Relaxed structures: Ni3Sb2As2

Films of Ni3Sb2As2 with (010) faces were cut to different thicknesses. Each has the bulk's composition, and bare surfaces. Indices refer to the conventional cell of the ordered crystal (P21/c). The in-plane lattice was held at the bulk's, and all atoms relaxed.

Ni3Sb2As2 (P21/c), relaxed in PBEsol:
{"group": "P2_1/c", "cell": {"a": 6.073, "b": 6.348, "c": 6.312, "beta": 105.77}, "sites": [["As", "4e", 0.3678, 0.6583, 0.6263], ["Ni", "2a", 0, 0, 0], ["Ni", "4e", 0.2789, 0.5227, 0.2598], ["Sb", "4e", 0.1512, 0.1514, 0.3836]]}

Ni3Sb2As2 (P21/c), relaxed in r2SCAN+rVV10:
{"group": "P2_1/c", "cell": {"a": 6.104, "b": 6.358, "c": 6.32, "beta": 105.7}, "sites": [["As", "4e", 0.3665, 0.6564, 0.6261], ["Ni", "2a", 0, 0, 0], ["Ni", "4e", 0.2801, 0.5229, 0.2583], ["Sb", "4e", 0.1489, 0.1515, 0.3828]]}

The (010) surface of Ni3Sb2As2 (P21/c), 6.4 Å film, relaxed in r2SCAN:
14
Lattice="6.3435 0.0088 0 -1.6733 5.8978 0 0 0 18.1895" pbc="T T F"
Sb 2.491 5.062 6.48
As 0.234 2.179 6.726
Ni 0.018 0.047 7.596
Ni 4.508 1.62 7.561
Ni 0.246 4.213 7.76
Sb 2.273 0.8 8.263
As 4.24 3.799 8.261
Sb 5.445 0.804 9.927
As 1.068 3.794 9.928
Ni 3.418 4.217 10.43
Ni 3.19 0.051 10.594
Ni 1.336 1.616 10.629
As 3.406 2.184 11.464
Sb -0.681 5.057 11.709

The (010) surface of Ni3Sb2As2 (P21/c), 6.4 Å film, relaxed in PBEsol:
14
Lattice="6.3126 0.0132 0 -1.661 5.8406 0 0 0 18.1895" pbc="T T F"
Sb 2.475 4.994 6.514
As 0.204 2.173 6.69
Ni 0.028 0.037 7.547
Ni 4.471 1.587 7.553
Ni 0.262 4.192 7.74
Sb 2.244 0.825 8.312
As 4.27 3.754 8.314
Sb 5.401 0.831 9.877
As 1.114 3.747 9.876
Ni 3.418 4.199 10.45
Ni 3.184 0.044 10.643
Ni 1.315 1.581 10.636
As 3.36 2.179 11.5
Sb -0.681 4.987 11.675

The (010) surface of Ni3Sb2As2 (P21/c), 6.4 Å film, relaxed in r2SCAN+rVV10:
14
Lattice="6.3206 0.0127 0 -1.6637 5.8733 0 0 0 18.1895" pbc="T T F"
Sb 2.483 5.037 6.485
As 0.24 2.171 6.707
Ni 0.021 0.046 7.588
Ni 4.494 1.62 7.56
Ni 0.243 4.194 7.755
Sb 2.265 0.804 8.275
As 4.225 3.786 8.275
Sb 5.425 0.811 9.914
As 1.064 3.78 9.915
Ni 3.404 4.201 10.435
Ni 3.181 0.052 10.601
Ni 1.334 1.613 10.63
As 3.401 2.177 11.483
Sb -0.678 5.031 11.705

The (010) surface of Ni3Sb2As2 (P21/c), 9.5 Å film, relaxed in r2SCAN:
21
Lattice="6.3435 0.0088 0 -1.6733 5.8978 0 0 0 21.3675" pbc="T T F"
Sb 2.369 5.224 6.528
As -0.003 2.33 6.675
Ni -0.042 0.171 7.543
Ni 4.374 1.697 7.64
Ni 0.222 4.346 7.779
As 4.199 3.915 8.249
Sb 2.139 0.939 8.403
As 1.296 3.738 9.695
Sb 5.359 0.939 9.833
Ni 3.452 4.261 10.511
Ni 3.172 0.004 10.684
Ni 1.219 1.646 10.857
Sb -0.689 4.967 11.534
As 3.374 2.168 11.672
Sb 2.531 4.968 12.964
As 0.471 1.992 13.119
Ni 4.448 1.56 13.588
Ni 0.296 4.21 13.728
Ni 4.712 5.736 13.825
As 4.674 3.577 14.692
Sb 2.301 0.682 14.84

The (010) surface of Ni3Sb2As2 (P21/c), 9.5 Å film, relaxed in PBEsol:
21
Lattice="6.3126 0.0132 0 -1.661 5.8406 0 0 0 21.3675" pbc="T T F"
Sb 2.345 5.164 6.56
As -0.016 2.321 6.688
Ni -0.041 0.163 7.542
Ni 4.339 1.664 7.644
Ni 0.207 4.325 7.793
As 4.184 3.867 8.281
Sb 2.112 0.96 8.433
As 1.307 3.698 9.675
Sb 5.331 0.947 9.834
Ni 3.44 4.227 10.517
Ni 3.156 0.007 10.684
Ni 1.211 1.627 10.851
Sb -0.679 4.906 11.534
As 3.344 2.155 11.693
Sb 2.54 4.894 12.935
As 0.468 1.987 13.087
Ni 4.445 1.529 13.574
Ni 0.312 4.19 13.724
Ni 4.693 5.69 13.825
As 4.668 3.533 14.679
Sb 2.306 0.69 14.807

The (010) surface of Ni3Sb2As2 (P21/c), 9.5 Å film, relaxed in r2SCAN+rVV10:
21
Lattice="6.3206 0.0127 0 -1.6637 5.8733 0 0 0 21.3675" pbc="T T F"
Sb 2.362 5.197 6.537
As 0.007 2.317 6.676
Ni -0.042 0.163 7.549
Ni 4.36 1.691 7.644
Ni 0.22 4.33 7.786
As 4.187 3.897 8.267
Sb 2.13 0.942 8.41
As 1.291 3.723 9.696
Sb 5.34 0.942 9.834
Ni 3.441 4.247 10.517
Ni 3.16 0.006 10.684
Ni 1.216 1.639 10.85
Sb -0.683 4.944 11.533
As 3.366 2.163 11.671
Sb 2.527 4.944 12.958
As 0.47 1.989 13.1
Ni 4.437 1.556 13.582
Ni 0.297 4.195 13.724
Ni 4.699 5.723 13.819
As 4.65 3.569 14.691
Sb 2.295 0.689 14.83

The (010) surface of Ni3Sb2As2 (P21/c), 12.7 Å film, relaxed in r2SCAN:
28
Lattice="6.3435 0.0088 0 -1.6733 5.8978 0 0 0 24.5455" pbc="T T F"
Sb 2.442 5.115 6.503
As 0.08 2.228 6.631
Ni 0.011 0.075 7.534
Ni 4.436 1.632 7.611
Ni 0.281 4.259 7.754
As 4.28 3.833 8.275
Sb 2.203 0.852 8.354
As 1.354 3.702 9.673
Sb 5.399 0.85 9.802
Ni 3.507 4.226 10.54
Ni 1.496 5.849 10.672
Ni 1.243 1.634 10.849
As 3.443 2.128 11.644
Sb -0.655 4.959 11.652
As 0.271 2.124 12.901
Sb 2.517 4.964 12.893
Ni 4.415 1.638 13.696
Ni 4.667 5.853 13.874
Ni 0.335 4.221 14.005
Sb 2.227 0.846 14.743
As 4.526 3.707 14.872
Sb 5.375 0.856 16.192
As 1.109 3.828 16.27
Ni 3.453 4.264 16.791
Ni 1.264 1.627 16.934
Ni 3.183 0.08 17.012
As 3.251 2.232 17.914
Sb -0.73 5.111 18.043

The (010) surface of Ni3Sb2As2 (P21/c), 12.7 Å film, relaxed in PBEsol:
28
Lattice="6.3126 0.0132 0 -1.661 5.8406 0 0 0 24.5455" pbc="T T F"
Sb 2.425 5.05 6.549
As 0.071 2.218 6.651
Ni 0.015 0.068 7.546
Ni 4.404 1.597 7.621
Ni 0.264 4.236 7.772
As 4.263 3.782 8.316
Sb 2.178 0.875 8.401
As 1.371 3.667 9.657
Sb 5.375 0.861 9.813
Ni 3.499 4.193 10.554
Ni 1.498 5.795 10.684
Ni 1.252 1.614 10.844
As 3.429 2.119 11.67
Sb -0.641 4.893 11.654
As 0.273 2.112 12.875
Sb 2.515 4.899 12.891
Ni 4.409 1.62 13.701
Ni 4.655 5.801 13.861
Ni 0.343 4.187 13.992
Sb 2.219 0.855 14.732
As 4.527 3.674 14.888
Sb 5.335 0.882 16.144
As 1.107 3.776 16.229
Ni 3.42 4.243 16.773
Ni 1.248 1.591 16.924
Ni 3.172 0.074 16.999
As 3.228 2.225 17.895
Sb -0.732 5.044 17.997

The (010) surface of Ni3Sb2As2 (P21/c), 12.7 Å film, relaxed in r2SCAN+rVV10:
28
Lattice="6.3206 0.0127 0 -1.6637 5.8733 0 0 0 24.5455" pbc="T T F"
Sb 2.436 5.088 6.52
As 0.09 2.219 6.637
Ni 0.012 0.072 7.547
Ni 4.422 1.628 7.622
Ni 0.277 4.245 7.767
As 4.266 3.818 8.301
Sb 2.193 0.859 8.37
As 1.348 3.687 9.68
Sb 5.379 0.856 9.81
Ni 3.496 4.213 10.551
Ni 1.495 5.828 10.678
Ni 1.241 1.626 10.849
As 3.434 2.123 11.65
Sb -0.649 4.935 11.651
As 0.274 2.117 12.895
Sb 2.511 4.941 12.894
Ni 4.402 1.632 13.696
Ni 4.655 5.834 13.868
Ni 0.335 4.206 13.994
Sb 2.219 0.849 14.735
As 4.508 3.694 14.866
Sb 5.354 0.865 16.175
As 1.106 3.811 16.244
Ni 3.437 4.251 16.778
Ni 1.261 1.622 16.924
Ni 3.172 0.078 16.999
As 3.25 2.225 17.908
Sb -0.724 5.082 18.026

The (010) surface of Ni3Sb2As2 (P21/c), 15.9 Å film, relaxed in r2SCAN:
35
Lattice="6.3435 0.0088 0 -1.6733 5.8978 0 0 0 27.7235" pbc="T T F"
Sb 2.449 5.142 6.515
As 0.103 2.264 6.647
Ni 0.012 0.101 7.531
Ni 4.45 1.663 7.598
Ni 0.289 4.296 7.768
Sb 2.208 0.895 8.336
As 4.299 3.858 8.282
As 1.36 3.726 9.682
Sb 5.39 0.873 9.797
Ni 3.512 4.249 10.541
Ni 1.483 5.889 10.661
Ni 1.224 1.659 10.863
Sb -0.669 5.002 11.643
As 3.409 2.16 11.664
As 0.222 2.151 12.886
Sb 2.491 5.023 12.88
Ni 4.358 1.658 13.733
Ni 0 0 13.862
Ni 0.312 4.249 13.991
Sb 2.179 0.884 14.844
As 4.449 3.755 14.837
Sb 5.339 0.905 16.081
As 1.261 3.746 16.06
Ni 3.446 4.247 16.861
Ni 3.187 0.017 17.063
Ni 1.158 1.658 17.182
Sb -0.72 5.033 17.926
As 3.31 2.181 18.042
As 0.371 2.049 19.441
Sb 2.462 5.012 19.388
Ni 4.382 1.611 19.956
Ni 0.22 4.244 20.125
Ni 4.658 5.806 20.193
As 4.567 3.642 21.076
Sb 2.221 0.765 21.208

The (010) surface of Ni3Sb2As2 (P21/c), 15.9 Å film, relaxed in PBEsol:
35
Lattice="6.3126 0.0132 0 -1.661 5.8406 0 0 0 27.7235" pbc="T T F"
Sb 2.417 5.077 6.571
As 0.075 2.261 6.676
Ni 0.005 0.1 7.549
Ni 4.402 1.629 7.614
Ni 0.259 4.278 7.798
As 4.268 3.812 8.328
Sb 2.17 0.921 8.397
As 1.365 3.692 9.676
Sb 5.354 0.887 9.816
Ni 3.493 4.219 10.56
Ni 1.476 5.835 10.685
Ni 1.223 1.64 10.861
As 3.383 2.154 11.696
Sb -0.666 4.939 11.654
As 0.211 2.142 12.867
Sb 2.484 4.957 12.889
Ni 4.346 1.636 13.735
Ni 0 0 13.862
Ni 0.306 4.218 13.988
Sb 2.168 0.896 14.835
As 4.441 3.712 14.857
As 1.269 3.699 16.027
Sb 5.318 0.915 16.069
Ni 3.428 4.214 16.862
Ni 3.175 0.018 17.039
Ni 1.158 1.635 17.164
Sb -0.703 4.967 17.908
As 3.287 2.162 18.048
Sb 2.482 4.932 19.327
As 0.383 2.042 19.396
Ni 4.393 1.576 19.926
Ni 0.25 4.224 20.109
Ni 4.647 5.754 20.174
As 4.577 3.593 21.047
Sb 2.235 0.777 21.152

The (010) surface of Ni3Sb2As2 (P21/c), 15.9 Å film, relaxed in r2SCAN+rVV10:
35
Lattice="6.3206 0.0127 0 -1.6637 5.8733 0 0 0 27.7235" pbc="T T F"
Sb 2.441 5.116 6.536
As 0.11 2.255 6.658
Ni 0.011 0.099 7.549
Ni 4.434 1.66 7.616
Ni 0.284 4.281 7.784
As 4.282 3.845 8.312
Sb 2.197 0.9 8.36
As 1.352 3.712 9.694
Sb 5.37 0.88 9.811
Ni 3.5 4.237 10.556
Ni 1.483 5.868 10.674
Ni 1.222 1.652 10.867
Sb -0.663 4.977 11.648
As 3.398 2.157 11.675
As 0.224 2.145 12.886
Sb 2.486 4.999 12.887
Ni 4.345 1.652 13.735
Ni 0 0 13.862
Ni 0.312 4.234 13.988
Sb 2.17 0.887 14.837
As 4.433 3.741 14.838
As 1.258 3.729 16.048
Sb 5.32 0.909 16.075
Ni 3.435 4.234 16.856
Ni 3.174 0.018 17.049
Ni 1.157 1.649 17.167
Sb -0.713 5.006 17.912
As 3.305 2.174 18.03
As 0.375 2.042 19.412
Sb 2.459 4.986 19.364
Ni 4.373 1.605 19.94
Ni 0.223 4.226 20.108
Ni 4.646 5.787 20.175
As 4.547 3.631 21.065
Sb 2.216 0.77 21.187
